Computed properties of Mg4ZnCd3S8 (P1)

Mg4ZnCd3S8 was derived from MgHgS2 (Pmc21) by replacing Hg by Cd, then rearranging the Mg and Cd atoms into a pattern of space group Cm, then replacing 25% of the Cd by Zn in an ordered pattern.

How was it computed?
We optimised the atoms and lattice with plane-wave HSE06 in VASP. For comparison we relaxed it with r2SCAN (VASP) and the machine-learned potential PET-OMat-S.

Computing times, on virtual CPUs of a shared Intel Xeon server
Method | k-points | One run
HSE06 (VASP) | 2×2×2 | 4.7 min on 12 CPUs
r2SCAN (VASP) | 4×4×4 | 4.1 min on 16 CPUs
PET-OMat-S | n/a | under 1 s on 1 CPU
One run is the wall time to compute the 16-atom cell from scratch, at fixed geometry with those k-points, plus any analysis of its bands, orbitals and charges, which differs between methods. Semilocal runs correct the energies, forces and stresses of HSE06 (VASP) for a coarse k-mesh, and a single run's time leaves them out.

The formation energy's elemental references include the S8 molecule. The HSE06 k-mesh is coarse, which can put its gap about 0.05 eV off.

Where are the atoms?
Triclinic, P1 (No. 1), with a = 7.713 Å, b = 7.717 Å, c = 8.104 Å, α = 105.3°, β = 105.1°, γ = 116.6°
Mg (0.090, 0.079, 0.167), (0.578, 0.586, 0.167), (0.670, 0.166, 0.333), (0.083, 0.085, 0.669)
Zn (0.166, 0.668, 0.834)
Cd (0.670, 0.169, 0.837), (0.161, 0.667, 0.332), (0.586, 0.582, 0.667)
S (0.900, 0.261, 0.172), (0.391, 0.774, 0.156), (0.993, 0.857, 0.837), (0.470, 0.355, 0.840), (0.479, 0.350, 0.324), (0.968, 0.862, 0.335), (0.907, 0.286, 0.668), (0.384, 0.767, 0.674)

What does the calculation predict?
Property | HSE06 | r2SCAN | PET-OMat-S
Band gap (eV) | 3.29 | 2.73 | n/a
Formation energy (eV/atom) | −1.168 | −1.244 | −1.051
Volume per atom (Å³) | 23.34 | 23.22 | 23.82
Bulk modulus (GPa) | n/a | n/a | 55

In HSE06 the gap is direct in this ordered cell; the valence edge is mainly S p; the conduction edge is mainly S s and Cd s.

What is known of its stability?
At 0 K, PET-OMat-S finds no imaginary vibration at the zone centre.